Monoclinic CrSn7Ge2O20 from first principles

The starting structure is that of TiSn9O20 (C2/m), with Ti replaced by Cr, and the Sn on one of its sites replaced by Ge.

VASP relaxed the atoms and the lattice in PBE+U, with PBE PAW potentials (O, Cr_pv, Ge_d, Sn_d), a 520 eV cutoff, Gaussian smearing of 0.05 eV, U = 3.7 eV on Cr d and 4×4×3 k-points along the computed cell's own vectors. r2SCAN was run once at that geometry, with no U, from the same starting spins. Its potential for Cr has the 3p shell in the core. The spins are collinear and spin–orbit coupling is left out, so no moment has an orbital part. An atom's moment is the part within a sphere round it, so the atoms' moments needn't add up to the cell's. In a test, such moments on V to Ni lay typically 0.2 to 0.4 μB from measured ordered moments.

Computing times, on virtual CPUs of a shared server
Method | k-points | Work | Runs | Total CPU time
PBE+U (VASP) | 4×4×3 | 1 cell of 30 atoms, relaxed | 2 | 5.1 h
r2SCAN (VASP) | 4×4×3 | 1 cell of 30 atoms, fixed geometry | 1 | 1.8 h
A total includes any relaxation, mostly from another method's geometry, and further runs for band edges, spin states, other properties or references, whose cells and meshes can differ.

The PBE+U formation energy is against the pure elements, each relaxed by the same method but with no U on Cr. It includes the fitted corrections of Wang et al. (2021) that the Materials Project uses: −0.687 eV for each O and −1.999 eV for each Cr. In a test on known compounds, such values lay typically 0.05 eV per atom from measured enthalpies, and over 0.18 in one case of ten. It doesn't show whether the crystal is stable against other compounds.

Net spin moment of the 30-atom cell: PBE+U gives 2.00 μB, r2SCAN gives 1.99 μB
Formation energy: PBE+U gives −2.053 eV/atom
Volume: PBE+U gives 11.74 Å³ per atom

In PBE+U the state given has parallel spins, and a gap at the computed k-points. Its spins started with sizes of 4 μB on Cr. The crystal was relaxed from a start with parallel spins. No other order was tried, so the true one is left open. The relaxation kept the symmetry of the atoms and their starting spins. Any distortions of under 0.02 Å were then averaged out.

The crystal is monoclinic (C2/m). Its 30-atom cell in JSON:
{"lattice_angstrom": [[7.1347, -3.3306, -0.0119], [7.1347, 3.3306, -0.0119], [-0.3257, 0.0, 7.4138]], "species": ["O", "O", "O", "O", "O", "O", "O", "O", "O", "O", "O", "O", "O", "O", "O", "O", "O", "O", "O", "O", "Cr", "Ge", "Ge", "Sn", "Sn", "Sn", "Sn", "Sn", "Sn", "Sn"], "fractional": [[0.7072, 0.2928, 0.0], [0.6926, 0.1045, 0.4096], [0.2928, 0.7072, 0.0], [0.3477, 0.3477, 0.1608], [0.0584, 0.0584, 0.2474], [0.8691, 0.8691, 0.057], [0.2702, 0.2702, 0.4589], [0.4644, 0.4644, 0.6461], [0.1045, 0.6926, 0.4096], [0.8957, 0.5085, 0.1894], [0.4915, 0.1043, 0.8106], [0.8955, 0.3074, 0.5904], [0.5085, 0.8957, 0.1894], [0.1043, 0.4915, 0.8106], [0.5356, 0.5356, 0.3539], [0.1309, 0.1309, 0.943], [0.7298, 0.7298, 0.5411], [0.9416, 0.9416, 0.7526], [0.6523, 0.6523, 0.8392], [0.3074, 0.8955, 0.5904], [0.0, 0.0, 0.0], [0.4024, 0.4024, 0.4044], [0.5976, 0.5976, 0.5956], [0.0, 0.0, 0.5], [0.2017, 0.2017, 0.2012], [0.5977, 0.5977, 0.0999], [0.1981, 0.1981, 0.6985], [0.8019, 0.8019, 0.3015], [0.4023, 0.4023, 0.9001], [0.7983, 0.7983, 0.7988]]}

Spin moments in μB, in the same order of atoms:
PBE+U: −0.05 0.00 −0.05 0.00 −0.01 −0.05 0.00 0.00 0.00 0.00 0.00 0.00 0.00 0.00 0.00 −0.05 0.00 −0.01 0.00 0.00 2.17 0.00 0.00 0.00 0.01 0.00 0.00 0.00 0.00 0.01
r2SCAN: −0.04 0.00 −0.04 0.00 0.00 −0.05 0.00 0.00 0.00 0.00 0.00 0.00 0.00 0.00 0.00 −0.05 0.00 0.00 0.00 0.00 2.10 0.00 0.00 0.00 0.01 0.01 0.00 0.00 0.01 0.01